Relaxed structures: ScSi2NbO8

In ScSi2NbO8, one Nb atom in 4 was replaced by Hf or Ta. All runs used one cell of 48 atoms, in which the atoms and the lattice relaxed.

Hf substituting for Nb in ScSi2NbO8 (I-4m2), 1 in 4, relaxed in r2SCAN (VASP):
{"group": "I-42m", "cell": {"a": 9.215, "c": 11.885}, "sites": [["Hf", "2a", 0, 0, 0], ["Nb", "2b", 0, 0, 0.5], ["Nb", "4d", 0, 0.5, 0.25], ["O", "8i", 0.0914, 0.0914, 0.3446], ["O", "8i", 0.0925, 0.0925, 0.8389], ["O", "8i", 0.1513, 0.1513, 0.5396], ["O", "8i", 0.158, 0.158, 0.0373], ["O", "16j", 0.0899, 0.4089, 0.4062], ["O", "16j", 0.1528, 0.3465, 0.7127], ["Sc", "8i", 0.2486, 0.2486, 0.8763], ["Si", "4c", 0, 0.5, 0], ["Si", "4e", 0, 0, 0.2513], ["Si", "8i", 0.2484, 0.2484, 0.6257]]}

Hf substituting for Nb in ScSi2NbO8 (I-4m2), 1 in 4, relaxed in PBEsol (VASP):
{"group": "I-42m", "cell": {"a": 9.205, "c": 11.873}, "sites": [["Hf", "2a", 0, 0, 0], ["Nb", "2b", 0, 0, 0.5], ["Nb", "4d", 0, 0.5, 0.25], ["O", "8i", 0.0917, 0.0917, 0.3455], ["O", "8i", 0.0929, 0.0929, 0.8398], ["O", "8i", 0.151, 0.151, 0.5388], ["O", "8i", 0.158, 0.158, 0.0363], ["O", "16j", 0.0901, 0.4086, 0.4052], ["O", "16j", 0.1527, 0.3468, 0.7136], ["Sc", "8i", 0.2487, 0.2487, 0.8763], ["Si", "4c", 0, 0.5, 0], ["Si", "4e", 0, 0, 0.2514], ["Si", "8i", 0.2483, 0.2483, 0.6258]]}

Ta substituting for Nb in ScSi2NbO8 (I-4m2), 1 in 4, relaxed in r2SCAN (VASP):
{"group": "I-42m", "cell": {"a": 9.185, "c": 11.842}, "sites": [["Nb", "2b", 0, 0, 0.5], ["Nb", "4d", 0, 0.5, 0.25], ["O", "8i", 0.0906, 0.0906, 0.8444], ["O", "8i", 0.0907, 0.0907, 0.344], ["O", "8i", 0.1535, 0.1535, 0.0376], ["O", "8i", 0.1537, 0.1537, 0.5374], ["O", "16j", 0.0907, 0.4092, 0.906], ["O", "16j", 0.1536, 0.3463, 0.7125], ["Sc", "8i", 0.25, 0.25, 0.3749], ["Si", "4c", 0, 0.5, 0], ["Si", "4e", 0, 0, 0.2499], ["Si", "8i", 0.2499, 0.2499, 0.1249], ["Ta", "2a", 0, 0, 0]]}

Ta substituting for Nb in ScSi2NbO8 (I-4m2), 1 in 4, relaxed in PBEsol (VASP):
{"group": "I-42m", "cell": {"a": 9.176, "c": 11.831}, "sites": [["Nb", "2b", 0, 0, 0.5], ["Nb", "4d", 0, 0.5, 0.25], ["O", "8i", 0.0909, 0.0909, 0.8453], ["O", "8i", 0.091, 0.091, 0.3449], ["O", "8i", 0.1535, 0.1535, 0.5364], ["O", "8i", 0.1535, 0.1535, 0.0366], ["O", "16j", 0.091, 0.409, 0.905], ["O", "16j", 0.1534, 0.3464, 0.7135], ["Sc", "8i", 0.25, 0.25, 0.3749], ["Si", "4c", 0, 0.5, 0], ["Si", "4e", 0, 0, 0.25], ["Si", "8i", 0.25, 0.25, 0.625], ["Ta", "2a", 0, 0, 0]]}
